Relaxed structures: Pb3S2Se

Films of Pb3S2Se with (110) faces were cut to different thicknesses. Each has the bulk's composition, and bare surfaces. Indices refer to the conventional cell of the ordered crystal (I4/mmm). On the cubic axes of the simpler crystal in which S and Se aren't told apart, (110) is of the type {100}. The in-plane lattice was held at the bulk's, and all atoms relaxed.

The (110) surface of Pb3S2Se (I4/mmm), 11.9 Å film, relaxed in PBEsol (Quantum ESPRESSO):
24
Lattice="9.4299 0.0001 0 -1.89 5.6632 0 0 0 21.955" pbc="T T F"
Se -0.945 2.832 6.456
Pb 0 0 6.558
Pb 5.606 1.871 6.597
Pb 1.934 3.792 6.597
S 2.81 0.938 6.681
S 4.729 4.725 6.681
S 5.675 1.894 9.302
Pb -0.945 2.832 9.341
S 1.865 3.769 9.302
Se 0 0 9.407
Pb 2.878 0.96 9.4
Pb 4.662 4.703 9.4
Se -0.945 2.832 12.548
Pb 0 0 12.614
Pb 5.607 1.871 12.555
Pb 1.933 3.792 12.555
S 2.81 0.938 12.653
S 4.73 4.726 12.653
S 5.674 1.894 15.274
S 1.865 3.77 15.274
Pb 2.879 0.961 15.358
Pb -0.945 2.832 15.397
Pb 4.661 4.702 15.358
Se 0 0 15.499
